Relaxed structures: MoNiCuAl

Superlattices of MoNiCuAl and MoNiCuIr were built with (001) interfaces. Each has n planes of Al and then n of Ir, and n was varied. Indices refer to the conventional cell of the ordered crystal (Pmmm). On the tetragonal axes of the simpler crystal in which Al and Cu aren't told apart, (001) is of the type {001}. Each stands free: its atoms and lattice relaxed, so the two kinds of layer share one in-plane lattice. The two pure crystals are given unstrained, in the same structure.

MoNiCuAl (Pmmm), relaxed in PBE (SIESTA):
{"group": "Pmmm", "cell": {"a": 3.693, "b": 3.742, "c": 3.84}, "sites": [["Al", "1a", 0, 0, 0], ["Cu", "1f", 0.5, 0.5, 0], ["Mo", "1d", 0.5, 0, 0.5], ["Ni", "1g", 0, 0.5, 0.5]]}

Mo2Ni2Cu2AlIr (Pmmm), 1 + 1 superlattice, relaxed in PBE (SIESTA):
{"group": "Pmmm", "cell": {"a": 3.684, "b": 3.742, "c": 7.703}, "sites": [["Al", "1c", 0, 0, 0.5], ["Cu", "1f", 0.5, 0.5, 0], ["Cu", "1h", 0.5, 0.5, 0.5], ["Ir", "1a", 0, 0, 0], ["Mo", "2s", 0.5, 0, 0.2485], ["Ni", "2r", 0, 0.5, 0.2455]]}

Mo2Ni2Cu2AlIr (Pmmm), 2 + 2 superlattice, relaxed in PBEsol (VASP):
{"group": "Pmmm", "cell": {"a": 3.651, "b": 3.714, "c": 15.157}, "sites": [["Al", "2q", 0, 0, 0.3769], ["Cu", "2t", 0.5, 0.5, 0.1229], ["Cu", "2t", 0.5, 0.5, 0.3726], ["Ir", "2q", 0, 0, 0.1252], ["Mo", "1b", 0.5, 0, 0], ["Mo", "1d", 0.5, 0, 0.5], ["Mo", "2s", 0.5, 0, 0.249], ["Ni", "1e", 0, 0.5, 0], ["Ni", "1g", 0, 0.5, 0.5], ["Ni", "2r", 0, 0.5, 0.2463]]}

Mo2Ni2Cu2AlIr (Pmmm), 2 + 2 superlattice, relaxed in PBE (SIESTA):
{"group": "Pmmm", "cell": {"a": 3.675, "b": 3.78, "c": 15.28}, "sites": [["Al", "2q", 0, 0, 0.3767], ["Cu", "2t", 0.5, 0.5, 0.123], ["Cu", "2t", 0.5, 0.5, 0.3728], ["Ir", "2q", 0, 0, 0.1249], ["Mo", "1b", 0.5, 0, 0], ["Mo", "1d", 0.5, 0, 0.5], ["Mo", "2s", 0.5, 0, 0.2488], ["Ni", "1e", 0, 0.5, 0], ["Ni", "1g", 0, 0.5, 0.5], ["Ni", "2r", 0, 0.5, 0.2465]]}

MoNiCuIr (Pmmm), relaxed in PBE (SIESTA):
{"group": "Pmmm", "cell": {"a": 3.674, "b": 3.744, "c": 3.863}, "sites": [["Cu", "1d", 0.5, 0, 0.5], ["Ir", "1a", 0, 0, 0], ["Mo", "1f", 0.5, 0.5, 0], ["Ni", "1g", 0, 0.5, 0.5]]}
